Relaxed structures: NbWTi2O8

In NbWTi2O8, every Ti atom was replaced by Hf or Ir. Each began in the structure of NbWTi2O8, and the atoms and the lattice relaxed within its symmetry.

NbWHf2O8 (Pm), held on the lattice of NbWTi2O8, relaxed in PBEsol (Quantum ESPRESSO):
{"group": "Pm", "cell": {"a": 4.757, "b": 2.888, "c": 9.498, "beta": 90.25}, "sites": [["Hf", "1a", 0.9955, 0, 0.0022], ["Hf", "1b", 0.496, 0.5, 0.7502], ["Nb", "1b", 0.5013, 0.5, 0.2519], ["O", "1a", 0.2578, 0, 0.1679], ["O", "1a", 0.262, 0, 0.6584], ["O", "1a", 0.7332, 0, 0.8323], ["O", "1a", 0.7519, 0, 0.3402], ["O", "1b", 0.2286, 0.5, 0.915], ["O", "1b", 0.2505, 0.5, 0.4138], ["O", "1b", 0.7525, 0.5, 0.0846], ["O", "1b", 0.7694, 0.5, 0.5857], ["W", "1a", 0.0013, 0, 0.4977]]}
